Relaxed structures: BN

A uniaxial stress strained BN along [1-100]. Positive strain is tensile. The atoms and the rest of the lattice relaxed, so that the only stress is the imposed one.

BN (P63/mmc), unstable to distortion according to a learned potential, relaxed in rVV10 (Quantum ESPRESSO):
{"group": "P6_3/mmc", "cell": {"a": 2.519, "c": 6.655}, "sites": [["B", "2b", 0, 0, 0.25], ["N", "2d", "1/3", "2/3", 0.75]]}

BN (P63/mmc), -2.4% uniaxial strain along [1-100], relaxed in rVV10 (Quantum ESPRESSO):
{"group": "Cmcm", "cell": {"a": 2.534, "b": 4.259, "c": 6.644}, "sites": [["B", "4c", 0, 0.0116, 0.75], ["N", "4c", 0, 0.324, 0.25]]}

BN (P63/mmc), -2.4% uniaxial strain along [1-100], other dimensions held, relaxed in rVV10 (Quantum ESPRESSO):
{"group": "Cmcm", "cell": {"a": 2.519, "b": 4.259, "c": 6.656}, "sites": [["B", "4c", 0, 0.0118, 0.75], ["N", "4c", 0, 0.3235, 0.25]]}
